Relaxed structures: InGa2AlO6

In InGa2AlO6, one In atom in 4 was replaced by Ge, Sn or Hg. All runs used one cell of 40 atoms, in which the atoms and the lattice relaxed.

Hg substituting for In in InGa2AlO6 (R3), 1 in 4, spin-polarized, relaxed in PBEsol (VASP):
{"group": "R3", "cell": {"a": 10.164, "c": 13.615}, "sites": [["Al", "3a", 0, 0, 0.6536], ["Al", "9b", 0.167, 0.3354, 0.9857], ["Ga", "3a", 0, 0, 0.1423], ["Ga", "3a", 0, 0, 0.3538], ["Ga", "9b", 0, 0.4992, 0.143], ["Ga", "9b", 0.1665, 0.8325, 0.6874], ["Hg", "3a", 0, 0, 0.8734], ["In", "9b", 0.1665, 0.8325, 0.2007], ["O", "9b", 0.0172, 0.6775, 0.0781], ["O", "9b", 0.0174, 0.1782, 0.0766], ["O", "9b", 0.0309, 0.8577, 0.5839], ["O", "9b", 0.0309, 0.3571, 0.5835], ["O", "9b", 0.1343, 0.6757, 0.5853], ["O", "9b", 0.1575, 0.1354, 0.251], ["O", "9b", 0.1598, 0.0073, 0.74], ["O", "9b", 0.1616, 0.4832, 0.0769]]}
